InScAl4N6 (P3m1)

This crystal was modelled from InGaAl4N6 (P3m1; itself made from AlN by substitution) by replacing Ga by Sc.

The geometry is from PBEsol (VASP, 520 eV cutoff) under symmetry constraints. Values from the machine-learned potential PET-MAD-S 1.6 follow a separate relaxation.

Computing times, on virtual CPUs of a shared server
Method | k-points | One run
PBEsol (VASP) | 10×10×2 | 4.9 min on 1 CPU
PET-MAD-S 1.6 | n/a | under 1 s on 1 CPU
One run is the wall time to compute the 12-atom cell from scratch, at fixed geometry with those k-points, plus any analysis of its bands, orbitals and charges, which differs between methods.

Band gap (eV): PBEsol gives 1.61
Formation energy (eV/atom): PBEsol gives −1.219, PET-MAD-S 1.6 gives −1.345
Volume per atom (Å³): PBEsol gives 11.87, PET-MAD-S 1.6 gives 11.89
Bulk modulus (GPa): PET-MAD-S 1.6 gives 179
Harmonic-mean electron mass (m_e): PBEsol gives 0.366
Harmonic-mean hole mass (m_e): PBEsol gives 0.80

In PBEsol the gap is direct; the valence edge is mainly N p; the conduction edge is mainly N s and N p.

At 0 K, PET-MAD-S 1.6 finds no imaginary vibration in a supercell of 48 atoms.

data_InScAl4N6
_symmetry_space_group_name_H-M 'P3m1'
_symmetry_Int_Tables_number 156
_cell_length_a 3.237
_cell_length_b 3.237
_cell_length_c 15.694
_cell_angle_alpha 90
_cell_angle_beta 90
_cell_angle_gamma 120
loop_
_atom_site_label
_atom_site_fract_x
_atom_site_fract_y
_atom_site_fract_z
N1 0.3333 0.6667 0.2906
N2 0 0 0.134
N3 0.3333 0.6667 0.6414
N4 0 0 0.4449
N5 0.3333 0.6667 0.9508
N6 0 0 0.7966
Al1 0.3333 0.6667 0.1699
Al2 0 0 0.325
Al3 0 0 0.6757
Al4 0.3333 0.6667 0.8312
Sc1 0 0 0.9984
In1 0.3333 0.6667 0.5014